NiAgIn2 (P21/m)

NiAgIn2 was modelled from NiCuSn2 (P21/m) by replacing Cu by Ag, then replacing Sn by In.

Method
Structure relaxed by PBEsol in our DFT code. Relaxed separately: the hybrid HSE06 (our DFT code) and r2SCAN (VASP).

Computing times, on virtual CPUs of a shared Intel Xeon server
Method | k-points | One run
PBEsol (our DFT code) | 8×10×6 | 3.6 min on 1 CPU
v2-sregTM (VASP) | 8×10×6 | not given
r2SCAN (VASP) | 8×10×6 | not given
HSE06 (our DFT code) | 7×8×5 | 1.7 min on 8 CPUs
One run is the wall time to compute the 8-atom cell from scratch, at fixed geometry with those k-points, plus any analysis of its bands, orbitals and charges, which differs between methods.

The properties listed below are for a state with no moment on Ni. HSE06 tends to make a metal's bands too wide and its moments too large, so a GGA is often nearer to measurement. The density of states is a broadened average over interpolated bands, and can be 20% or more from the value at the Fermi level itself.

Structure
The crystal is monoclinic (P21/m). Its primitive cell in POSCAR format:
NiAgIn2
1.0
0 5.5295 0.1028
-4.2692 0 0
0 -2.7396 6.0078
Ni Ag In
2 2 4
Direct
0.1404 0.75 0.315
0.8596 0.25 0.685
0.1751 0.75 0.7637
0.8249 0.25 0.2363
0.6519 0.75 0.4098
0.3481 0.25 0.5902
0.7506 0.75 0.9143
0.2494 0.25 0.0857

Stability
At 0 K, PBEsol finds no imaginary vibration at the zone centre.

Properties
Property | PBEsol | HSE06 | r2SCAN
Formation energy (eV/atom) | −0.014 | −0.031 | 0.001
Volume per atom (Å³) | 17.88 | 18.32 | 18.37
Bulk modulus (GPa) | 91 | n/a | n/a
Density of states at E_F (states/eV per atom) | 0.46 | 0.32 | 0.43
Shear modulus (GPa) | 20 | n/a | n/a
Debye temperature from elasticity (K) | 191 | n/a | n/a
Highest phonon at Γ (cm⁻¹) | 193 | n/a | n/a

It has no band gap in PBEsol. It has none in HSE06 either. r2SCAN in our DFT code has no result, as it relaxes the parent to another structure. The machine-learned potential MACE-MPA-0 has no result, as it relaxes the parent to another structure.